Relaxed structures: CdSn3O4

In CdSn3O4, every Cd atom was replaced by Mg, Cu, Zn or Ge. Each began in the structure of CdSn3O4, and the atoms and the lattice relaxed within its symmetry.

GeSn3O4 (P4mm), unstable to distortion according to a learned potential, relaxed in rev-vdW-DF2 (VASP):
{"group": "P4mm", "cell": {"a": 3.788, "c": 9.475}, "sites": [["Ge", "1a", 0, 0, 0.6131], ["O", "2c", 0, 0.5, 0.5108], ["O", "2c", 0, 0.5, 0.9953], ["Sn", "1a", 0, 0, 0.1193], ["Sn", "1b", 0.5, 0.5, 0.3858], ["Sn", "1b", 0.5, 0.5, 0.8697]]}

GeSn3O4 (P4mm), held on the lattice of CdSn3O4, relaxed in rev-vdW-DF2 (VASP):
{"group": "P4mm", "cell": {"a": 3.92, "c": 9.397}, "sites": [["Ge", "1a", 0, 0, 0.6084], ["O", "2c", 0, 0.5, 0.5097], ["O", "2c", 0, 0.5, 0.9961], ["Sn", "1a", 0, 0, 0.1171], ["Sn", "1b", 0.5, 0.5, 0.3888], ["Sn", "1b", 0.5, 0.5, 0.874]]}
